Ni2PbSnO7 (Ima2)

The starting structure is that of Sb2Pb2O7 (Ima2), with Sb replaced by Ni, and the Pb on one of its sites replaced by Sn.

Method
VASP relaxed the atoms and the lattice in PBE+U, with PBE PAW potentials (O, Ni_pv, Sn_d, Pb_d), a 520 eV cutoff, Gaussian smearing of 0.05 eV, U = 6.2 eV on Ni d and 5×5×5 k-points along the computed cell's own vectors. r2SCAN was run once at that geometry, with no U, from the same starting spins. The spins are collinear and spin–orbit coupling is left out, so no moment has an orbital part. An atom's moment is the part within a sphere round it, so the atoms' moments needn't add up to the cell's. In a test, such moments on V to Ni lay typically 0.2 to 0.4 μB from measured ordered moments. In a test, a search of spin orders like the one below ended with antiparallel spins for three in four known antiferromagnets, and with parallel ones for seven in eight ferromagnets.

Computing times, on virtual CPUs of a shared Intel Xeon server
Method | k-points | Work | Runs | Total CPU time
PBE+U (VASP) | 5×5×5 | 1 cell of 22 atoms, relaxed | 10 | 19 h
r2SCAN (VASP) | 5×5×5 | 1 cell of 22 atoms, fixed geometry | 1 | 2.4 h
A total includes any relaxation, mostly from another method's geometry, and further runs for band edges, spin states, other properties or references, whose cells and meshes can differ.

A machine-learned potential finds that the relaxed structure, once disturbed, distorts and gains about 6 meV per atom or more. In a metal, r2SCAN tends to overstate moments. The PBE+U formation energy is against the pure elements, each relaxed by the same method but with no U on Ni. It includes the fitted corrections of Wang et al. (2021) that the Materials Project uses: −0.687 eV for each O and −2.541 eV for each Ni. In a test on known compounds, such values lay typically 0.05 eV per atom from measured enthalpies, and over 0.18 in one case of ten. It doesn't show whether the crystal is stable against other compounds.

Structure
The crystal is orthorhombic (Ima2). Its 22-atom cell in POSCAR format:
Ni2PbSnO7
1.0
-5.131 3.7899 3.2832
5.131 -3.7899 3.2832
5.131 3.7899 -3.2832
O Ni Sn Pb
14 4 2 2
Direct
0.931 0.3573 0.3339
0.0234 0.5971 0.6661
0.931 0.0971 0.0737
0.0234 0.8573 0.9263
0.4957 0.3715 0.3696
0.0019 0.1261 0.6304
0.4957 0.6261 0.6242
0.0019 0.8715 0.3758
0.4752 0.9383 0.3154
0.6229 0.1598 0.6846
0.4752 0.6598 0.0369
0.6229 0.4383 0.9631
0.1152 0.5158 0.0993
0.4165 0.0158 0.9007
0.7656 0.2658 0.9998
0.266 0.7658 0.0002
0.7581 0.2581 0.5
0.7581 0.7581 0
0.8205 0.7457 0.5748
0.1709 0.2457 0.4252
0.2778 0.7778 0.5
0.2778 0.2778 0

Spin moments in μB, in the same order of atoms:
PBE+U: −0.03 −0.03 −0.03 −0.03 0.04 0.04 0.04 0.04 −0.11 −0.11 −0.11 −0.11 −0.30 −0.30 1.16 1.16 1.39 1.39 0.00 0.00 0.01 0.01
r2SCAN: 0.03 0.03 0.03 0.03 0.06 0.06 0.06 0.06 0.00 0.00 0.00 0.00 −0.10 −0.10 0.83 0.83 1.08 1.08 0.00 0.00 0.00 0.00

Results
Net spin moment of the 22-atom cell: PBE+U gives 3.98 μB, r2SCAN gives 3.99 μB
Formation energy: PBE+U gives −1.228 eV/atom
Volume: PBE+U gives 11.61 Å³ per atom

In PBE+U the state given has parallel spins, and no gap or one of under 0.1 eV. Its spins started with sizes of 3 μB on Ni. The crystal was first relaxed from a start with parallel spins, and two other patterns of signs were then tried at that geometry. The first state is the one given. The nearest other had antiparallel spins that cancel, and lay 25 meV per atom of Ni above it. An order that wasn't tried may lie lower. The relaxation kept the symmetry of the atoms and their starting spins. Any distortions of under 0.02 Å were then averaged out.